Relaxed structures: CaYIr

The outermost plane of Ca on both faces of a (110) film of CaYIr was replaced by Mg, Sr or La. The film has 9 atoms in its cell. They relaxed, at the in-plane lattice that an earlier step gave it.

A (110) film of CaYIr, about 7 Å thick, relaxed in PBEsol (our DFT code):
9
Lattice="6.723 0 0 0 4.7538 0 0 0 17.7544" pbc="T T F"
Ca 3.241 2.377 6.296
Ir 5.097 0 6.629
Y 6.48 2.377 6.817
Ca 0.274 0 8.877
Y 3.624 0 8.877
Ir 1.76 2.377 8.877
Y 6.48 2.377 10.938
Ir 5.097 0 11.125
Ca 3.241 2.377 11.459

A (110) film of CaYIr, about 7 Å thick, relaxed in r2SCAN (VASP):
9
Lattice="6.723 0 0 0 4.7538 0 0 0 17.7544" pbc="T T F"
Ca 3.24 2.377 6.233
Ir 5.088 0 6.584
Y 6.494 2.377 6.774
Ca 0.264 0 8.877
Y 3.623 0 8.877
Ir 1.766 2.377 8.877
Y 6.494 2.377 10.98
Ir 5.088 0 11.17
Ca 3.24 2.377 11.521

A (110) film of CaYIr, about 7 Å thick, relaxed in SCAN+rVV10 (VASP):
9
Lattice="6.723 0 0 0 4.7538 0 0 0 17.7544" pbc="T T F"
Ca 3.246 2.377 6.268
Ir 5.095 0 6.618
Y 6.48 2.377 6.804
Ca 0.276 0 8.877
Y 3.616 0 8.877
Ir 1.76 2.377 8.877
Y 6.48 2.377 10.95
Ir 5.095 0 11.136
Ca 3.246 2.377 11.486

A (110) film of CaYIr, about 7 Å thick, with Mg for the outermost Ca, relaxed in PBEsol (our DFT code):
9
Lattice="6.723 0 0 0 4.7538 0 0 0 18.1605" pbc="T T F"
Ir 5.015 0 6.864
Mg 3.423 2.377 6.933
Y 6.594 2.377 6.86
Ca 0.072 0 9.08
Y 3.465 0 9.08
Ir 1.694 2.377 9.08
Mg 3.423 2.377 11.228
Ir 5.015 0 11.297
Y 6.594 2.377 11.301

A (110) film of CaYIr, about 7 Å thick, with Mg for the outermost Ca, relaxed in r2SCAN (VASP):
9
Lattice="6.723 0 0 0 4.7538 0 0 0 18.1605" pbc="T T F"
Ir 4.995 0 6.818
Y 6.611 2.377 6.811
Mg 3.425 2.377 6.914
Ca 0.059 0 9.08
Y 3.465 0 9.08
Ir 1.711 2.377 9.08
Mg 3.425 2.377 11.246
Ir 4.995 0 11.343
Y 6.611 2.377 11.35

A (110) film of CaYIr, about 7 Å thick, with Mg for the outermost Ca, relaxed in SCAN+rVV10 (VASP):
9
Lattice="6.723 0 0 0 4.7538 0 0 0 18.1605" pbc="T T F"
Ir 5.001 0 6.849
Y 6.605 2.377 6.83
Mg 3.439 2.377 6.948
Ca 0.057 0 9.08
Y 3.447 0 9.08
Ir 1.703 2.377 9.08
Mg 3.439 2.377 11.212
Ir 5.001 0 11.311
Y 6.605 2.377 11.33

A (110) film of CaYIr, about 7 Å thick, with Sr for the outermost Ca, relaxed in PBEsol (our DFT code):
9
Lattice="6.723 0 0 0 4.7538 0 0 0 18.1605" pbc="T T F"
Sr 3.159 2.377 6.247
Ir 5.137 0 6.814
Y 6.414 2.377 7.127
Ca 0.381 0 9.08
Y 3.698 0 9.08
Ir 1.797 2.377 9.08
Y 6.414 2.377 11.034
Ir 5.137 0 11.347
Sr 3.159 2.377 11.913

A (110) film of CaYIr, about 7 Å thick, with Sr for the outermost Ca, relaxed in r2SCAN (VASP):
9
Lattice="6.723 0 0 0 4.7538 0 0 0 18.1605" pbc="T T F"
Sr 3.154 2.377 6.166
Ir 5.133 0 6.768
Y 6.419 2.377 7.094
Ca 0.379 0 9.08
Y 3.7 0 9.08
Ir 1.805 2.377 9.08
Y 6.419 2.377 11.066
Ir 5.133 0 11.392
Sr 3.154 2.377 11.995

A (110) film of CaYIr, about 7 Å thick, with Sr for the outermost Ca, relaxed in SCAN+rVV10 (VASP):
9
Lattice="6.723 0 0 0 4.7538 0 0 0 18.1605" pbc="T T F"
Sr 3.163 2.377 6.206
Ir 5.14 0 6.803
Y 6.413 2.377 7.107
Ca 0.379 0 9.08
Y 3.689 0 9.08
Ir 1.797 2.377 9.08
Y 6.413 2.377 11.053
Ir 5.14 0 11.357
Sr 3.163 2.377 11.955

A (110) film of CaYIr, about 7 Å thick, with La for the outermost Ca, relaxed in PBEsol (our DFT code):
9
Lattice="6.723 0 0 0 4.7538 0 0 0 18.1605" pbc="T T F"
La 3.346 2.377 6.48
Ir 4.996 0 6.791
Y 6.575 2.377 6.903
Ca 0.146 0 9.08
Y 3.506 0 9.08
Ir 1.81 2.377 9.08
Y 6.575 2.377 11.257
Ir 4.996 0 11.37
La 3.346 2.377 11.68

A (110) film of CaYIr, about 7 Å thick, with La for the outermost Ca, relaxed in r2SCAN (VASP):
9
Lattice="6.723 0 0 0 4.7538 0 0 0 18.1605" pbc="T T F"
La 3.341 2.377 6.405
Ir 4.998 0 6.743
Y 6.581 2.377 6.863
Ca 0.143 0 9.08
Y 3.509 0 9.08
Ir 1.804 2.377 9.08
Y 6.581 2.377 11.298
Ir 4.998 0 11.418
La 3.341 2.377 11.756

A (110) film of CaYIr, about 7 Å thick, with La for the outermost Ca, relaxed in SCAN+rVV10 (VASP):
9
Lattice="6.723 0 0 0 4.7538 0 0 0 18.1605" pbc="T T F"
La 3.352 2.377 6.432
Ir 4.995 0 6.781
Y 6.576 2.377 6.894
Ca 0.149 0 9.08
Y 3.5 0 9.08
Ir 1.802 2.377 9.08
Y 6.576 2.377 11.267
Ir 4.995 0 11.38
La 3.352 2.377 11.729
